Computed properties of Mn2CoPt2Cu3 (Amm2)

Mn2CoPt2Cu3 was derived from Mn2CoPt2Ni3 (Amm2; itself made from MnNi3 by substitution) by replacing Ni by Cu.

How was it computed?
Structure relaxed by r2SCAN in the program VASP. Relaxed separately: PBEsol (VASP) and the machine-learned potential PET-OMat-S.

Computing times, on virtual CPUs of a shared Intel Xeon server
Method | k-points | One run
r2SCAN (VASP) | 10×7×7 | not given
PBEsol (VASP) | 10×7×7 | not given
PET-OMat-S | n/a | under 1 s on 1 CPU
PBEsol+DMFT (w2dynamics) | 10×6×6 | 16 min on 16 CPUs
One run is the wall time to compute the 8-atom cell from scratch, at fixed geometry with those k-points, plus any analysis of its bands, orbitals and charges, which differs between methods. DMFT's k-points and times are for primitive cells, which can have fewer atoms, and one run covers its bands and all the iterations of its loop.

r2SCAN tends to overstate a metal's moments. The formation energy's elemental references include antiferromagnetic fcc Mn. The density of states is a broadened average over interpolated bands, and can be 20% or more from the value at the Fermi level itself. The spins were started parallel, and another order may lie lower.

Where are the atoms?
The crystal is orthorhombic (Amm2). Its primitive cell in fractional coordinates:
a, b, c = 3.822, 5.284, 5.284 Å; α, β, γ = 88.52°, 90°, 90°
Mn 0 0.5 0.0063
Mn 0 0.0063 0.5
Co 0.5 0.7545 0.7545
Cu 0 0.9909 0.9909
Cu 0.5 0.2452 0.7484
Cu 0.5 0.7484 0.2452
Pt 0.5 0.2398 0.2398
Pt 0 0.5148 0.5148

What does the calculation predict?
Property | Method and value
Formation energy (eV/atom) | r2SCAN gives −0.254, PBEsol gives −0.075, PET-OMat-S gives −0.133
Spin moment per atom (μB) | r2SCAN gives 1.33, PBEsol gives 1.10
Volume per atom (Å³) | r2SCAN gives 13.33, PBEsol gives 12.59, PET-OMat-S gives 13.21
Bulk modulus (GPa) | PET-OMat-S gives 155
Density of states at E_F (states/eV per atom) | r2SCAN gives 0.37, PBEsol gives 0.65

It has no band gap in r2SCAN. Dynamical mean-field theory (PBEsol+DMFT in w2dynamics; U = 7.3 eV and J = 0.88 eV on Co d; U = 9.4 eV and J = 0.98 eV on Cu d; U = 6 eV and J = 0.76 eV on Mn d) describes the paramagnet at 600 K. Such results depend on U and J. The paramagnet is a bad metal, in which d electrons of Mn scatter too strongly to form quasiparticles, so it has no mass enhancement. It has unscreened d moments of up to 3.9 μB.

What is known of its stability?
At 0 K, PET-OMat-S finds no imaginary vibration in a supercell of 64 atoms.